Relaxed structures: Ba3SnS4

In Ba3SnS4 at 6 GPa, every Ba atom was replaced by Ca or Sr. Each began in the structure of Ba3SnS4, and the atoms and the lattice relaxed at 6 GPa within its symmetry.

Ba3SnS4 (Pmm2), at 6 GPa, relaxed in HSE06 (our DFT code):
{"group": "Pmm2", "cell": {"a": 4.632, "b": 11.102, "c": 4.165}, "sites": [["Ba", "1a", 0, 0, 0.0446], ["Ba", "2h", 0.5, 0.2812, 0.5563], ["S", "1c", 0.5, 0, 0.5431], ["S", "1d", 0.5, 0.5, 0.1162], ["S", "2g", 0, 0.2694, 0.0575], ["Sn", "1b", 0, 0.5, 0.8496]]}

Ba3SnS4 (Pmm2), at 6 GPa, relaxed in BEEF-vdW (VASP):
{"group": "Pmm2", "cell": {"a": 4.645, "b": 11.301, "c": 4.176}, "sites": [["Ba", "1a", 0, 0, 0.0428], ["Ba", "2h", 0.5, 0.2775, 0.5552], ["S", "1c", 0.5, 0, 0.5409], ["S", "1d", 0.5, 0.5, 0.1312], ["S", "2g", 0, 0.2663, 0.0544], ["Sn", "1b", 0, 0.5, 0.847]]}

Ba3SnS4 (Pmm2), at 6 GPa, relaxed in LDA (GPAW):
{"group": "Pmm2", "cell": {"a": 4.599, "b": 10.87, "c": 4.072}, "sites": [["Ba", "1a", 0, 0, 0.0501], ["Ba", "2h", 0.5, 0.2824, 0.5601], ["S", "1c", 0.5, 0, 0.5481], ["S", "1d", 0.5, 0.5, 0.106], ["S", "2g", 0, 0.2703, 0.0618], ["Sn", "1b", 0, 0.5, 0.8331]]}

Ca3SnS4 (P4/mmm), at 6 GPa, relaxed in HSE06 (our DFT code):
{"group": "P4/mmm", "cell": {"a": 3.942, "c": 11.173}, "sites": [["Ca", "1a", 0, 0, 0], ["Ca", "2h", 0.5, 0.5, 0.2491], ["S", "1c", 0.5, 0.5, 0], ["S", "1d", 0.5, 0.5, 0.5], ["S", "2g", 0, 0, 0.247], ["Sn", "1b", 0, 0, 0.5]]}

Ca3SnS4 (P4/mmm), at 6 GPa, relaxed in PBEsol (our DFT code):
{"group": "P4/mmm", "cell": {"a": 3.889, "c": 11.047}, "sites": [["Ca", "1c", 0.5, 0.5, 0], ["Ca", "2g", 0, 0, 0.2482], ["S", "1a", 0, 0, 0], ["S", "1b", 0, 0, 0.5], ["S", "2h", 0.5, 0.5, 0.2476], ["Sn", "1d", 0.5, 0.5, 0.5]]}

Ca3SnS4 (P4/mmm), at 6 GPa, relaxed in r2SCAN (our DFT code):
{"group": "P4/mmm", "cell": {"a": 3.942, "c": 11.171}, "sites": [["Ca", "1a", 0, 0, 0], ["Ca", "2h", 0.5, 0.5, 0.2491], ["S", "1c", 0.5, 0.5, 0], ["S", "1d", 0.5, 0.5, 0.5], ["S", "2g", 0, 0, 0.2469], ["Sn", "1b", 0, 0, 0.5]]}

Ca3SnS4 (P4/mmm), at 6 GPa, relaxed in BEEF-vdW (VASP):
{"group": "P4/mmm", "cell": {"a": 3.972, "c": 11.252}, "sites": [["Ca", "1a", 0, 0, 0], ["Ca", "2h", 0.5, 0.5, 0.249], ["S", "1c", 0.5, 0.5, 0], ["S", "1d", 0.5, 0.5, 0.5], ["S", "2g", 0, 0, 0.2461], ["Sn", "1b", 0, 0, 0.5]]}

Ca3SnS4 (P4/mmm), at 6 GPa, relaxed in LDA (GPAW):
{"group": "P4/mmm", "cell": {"a": 3.854, "c": 10.954}, "sites": [["Ca", "1a", 0, 0, 0], ["Ca", "2h", 0.5, 0.5, 0.2479], ["S", "1c", 0.5, 0.5, 0], ["S", "1d", 0.5, 0.5, 0.5], ["S", "2g", 0, 0, 0.2479], ["Sn", "1b", 0, 0, 0.5]]}

Ca3SnS4 (P4/mmm), at 6 GPa, relaxed in vdW-DF (SIESTA):
{"group": "P4/mmm", "cell": {"a": 4.011, "c": 11.357}, "sites": [["Ca", "1a", 0, 0, 0], ["Ca", "2h", 0.5, 0.5, 0.2486], ["S", "1c", 0.5, 0.5, 0], ["S", "1d", 0.5, 0.5, 0.5], ["S", "2g", 0, 0, 0.2451], ["Sn", "1b", 0, 0, 0.5]]}

Sr3SnS4 (Pmm2), at 6 GPa, relaxed in HSE06 (our DFT code):
{"group": "Pmm2", "cell": {"a": 4.096, "b": 11.606, "c": 4.125}, "sites": [["S", "1c", 0.5, 0, 0.4855], ["S", "1d", 0.5, 0.5, 0.3964], ["S", "2g", 0, 0.2522, 0.9863], ["Sn", "1b", 0, 0.5, 0.9714], ["Sr", "1a", 0, 0, 0.9857], ["Sr", "2h", 0.5, 0.2533, 0.4848]]}

Sr3SnS4 (Pmm2), at 6 GPa, relaxed in PBEsol (our DFT code):
{"group": "Pmm2", "cell": {"a": 4.059, "b": 11.506, "c": 4.067}, "sites": [["S", "1c", 0.5, 0, 0.4782], ["S", "1d", 0.5, 0.5, 0.4366], ["S", "2g", 0, 0.2522, 0.9791], ["Sn", "1b", 0, 0.5, 0.9726], ["Sr", "1a", 0, 0, 0.9785], ["Sr", "2h", 0.5, 0.2529, 0.4785]]}

Sr3SnS4 (Pmm2), at 6 GPa, relaxed in r2SCAN (our DFT code):
{"group": "Pmm2", "cell": {"a": 4.104, "b": 11.615, "c": 4.133}, "sites": [["S", "1c", 0.5, 0, 0.4867], ["S", "1d", 0.5, 0.5, 0.3898], ["S", "2g", 0, 0.2521, 0.9879], ["Sn", "1b", 0, 0.5, 0.9686], ["Sr", "1a", 0, 0, 0.987], ["Sr", "2h", 0.5, 0.2536, 0.4866]]}

Sr3SnS4 (Pmm2), at 6 GPa, relaxed in BEEF-vdW (VASP):
{"group": "Pmm2", "cell": {"a": 4.132, "b": 11.715, "c": 4.147}, "sites": [["S", "1c", 0.5, 0, 0.4795], ["S", "1d", 0.5, 0.5, 0.4255], ["S", "2g", 0, 0.2514, 0.9799], ["Sn", "1b", 0, 0.5, 0.9784], ["Sr", "1a", 0, 0, 0.9797], ["Sr", "2h", 0.5, 0.2528, 0.4791]]}

Sr3SnS4 (Pmm2), at 6 GPa, relaxed in LDA (GPAW):
{"group": "Pmm2", "cell": {"a": 4.031, "b": 11.417, "c": 4.039}, "sites": [["S", "1c", 0.5, 0, 0.4799], ["S", "1d", 0.5, 0.5, 0.4267], ["S", "2g", 0, 0.2523, 0.9811], ["Sn", "1b", 0, 0.5, 0.9712], ["Sr", "1a", 0, 0, 0.9802], ["Sr", "2h", 0.5, 0.2529, 0.4804]]}
